Computed properties of NaBiZr2O6 (Imm2)

This crystal was derived from NaBiHf2O6 (Imm2; itself a constructed crystal) by replacing Hf by Zr.

Method
r2SCAN: meta-GGA DFT (our DFT code), gave the structure
HSE06: hybrid DFT (our DFT code), relaxed for itself
PBEsol: plane-wave DFT (our DFT code), relaxed for itself

Computing times, on virtual CPUs of a shared AMD EPYC server
Method | k-points | One run
r2SCAN (our DFT code) | 6×6×6 | 56 s on 1 CPU
r2SCAN (VASP) | 6×6×6 | not given
PBEsol (our DFT code) | 6×6×6 | 34 s on 1 CPU
MS2 (VASP) | 6×6×6 | not given
HSE06 (our DFT code) | 6×6×6 | 61 s on 4 CPUs
DD-RSH-CAM+SOC (our DFT code) | 4×4×4 | 4.3 min on 4 CPUs
One run is the wall time to compute the 10-atom cell from scratch, at fixed geometry with those k-points, plus any analysis of its bands, orbitals and charges, which differs between methods. One run of DD-RSH-CAM+SOC (our DFT code) leaves out the run for its permittivity.

A machine-learned potential finds that this structure, once disturbed, distorts and gains at least 10 meV per atom. Spin-orbit coupling is left out of the properties listed below, though the crystal holds Bi.

Structure
The crystal is orthorhombic, Imm2 (No. 44), with a = 5.810 Å, b = 7.992 Å, c = 5.792 Å. Its sites are O 2a (0, 0, 0.594), 2b (0, 1/2, 0.394), 8e (0.264, 0.187, 0.258); Na 2a (0, 0, 0.000); Zr 4d (0, 0.247, 0.488); Bi 2b (1/2, 0, 0.445). Na has 5 O at 2.35 to 2.61 Å; Zr has 6 O at 2.06 to 2.15 Å; Bi has 5 O at 2.30 to 2.60 Å.

Properties
Property | r2SCAN | HSE06 | PBEsol
Band gap (eV) | 3.51 | 4.28 | 2.98
Formation energy (eV/atom) | −2.800 | −2.645 | −2.638
Volume per atom (Å³) | 13.45 | 13.38 | 13.30
Harmonic-mean electron mass (m_e) | n/a | n/a | 0.724
Harmonic-mean hole mass (m_e) | 1.73 | n/a | 1.68
Long-wavelength refractive index | n/a | n/a | 2.36

In r2SCAN the gap is indirect; the valence edge is mainly O p.

Experiment
A sample of this composition has been made, with a cell that fits P21/m (HAL record hal-01895309 (authors and year not shown)).

Stability
At 0 K, PBEsol finds it unstable, with imaginary vibration at the zone centre (down to 34i cm⁻¹).